Crystal record: Cs5RbBr6 (P-3m1)

This crystal was derived from Cs5RbCl6 (P-3m1; itself made from CsCl by substitution) by replacing Cl by Br.

How was it computed?
Our DFT code relaxed the cell in PBEsol, with our DFT code's soft PAW datasets, plane waves to 420 eV, Gaussian smearing of 0.02 eV. That geometry also served for the hybrid HSE06@PBE (GPAW). A copy was also relaxed with the machine-learned potential SevenNet-0.

The formation energy's elemental references include the Br2 molecule.

Where are the atoms?
{"space_group": "P-3m1 (No. 164)", "abc_angstrom": [5.042, 5.042, 24.748], "angles": [90, 90, 120], "sites": [["Br", "2c", 0, 0, 0.2455], ["Br", "2d", 0.3333, 0.6667, 0.0759], ["Br", "2d", 0.6667, 0.3333, 0.4152], ["Rb", "1a", 0, 0, 0], ["Cs", "2d", 0.3333, 0.6667, 0.3303], ["Cs", "2d", 0.6667, 0.3333, 0.1607], ["Cs", "1b", 0, 0, 0.5]]}

What is known of its stability?
At 0 K, PBEsol finds a vibration that is very soft or unstable.

What does the calculation predict?
Property | Method and value
Band gap (eV) | PBEsol gives 4.30, HSE06@PBE gives 5.53
Formation energy (eV/atom) | PBEsol gives −1.896, SevenNet-0 gives −1.896
Volume per atom (Å³) | PBEsol gives 45.41, SevenNet-0 gives 49.16
Bulk modulus (GPa) | PBEsol gives 13, SevenNet-0 gives 12
Harmonic-mean electron mass (m_e) | PBEsol gives 0.366
Mean electronic permittivity | PBEsol gives 2.65

In PBEsol the gap is direct; the valence edge is mainly Br p.

Computing times, on virtual CPUs of a shared Intel Xeon (Granite Rapids) server
Method | k-points | One run
PBEsol (our DFT code) | 6×6×1 | 58 s on 1 CPU
HSE06@PBE (GPAW) | 3×3×1 | not given
SevenNet-0 | n/a | under 1 s on 1 CPU
One run is the wall time to compute the 12-atom cell from scratch, at fixed geometry with those k-points, plus any analysis of its bands, orbitals and charges, which differs between methods.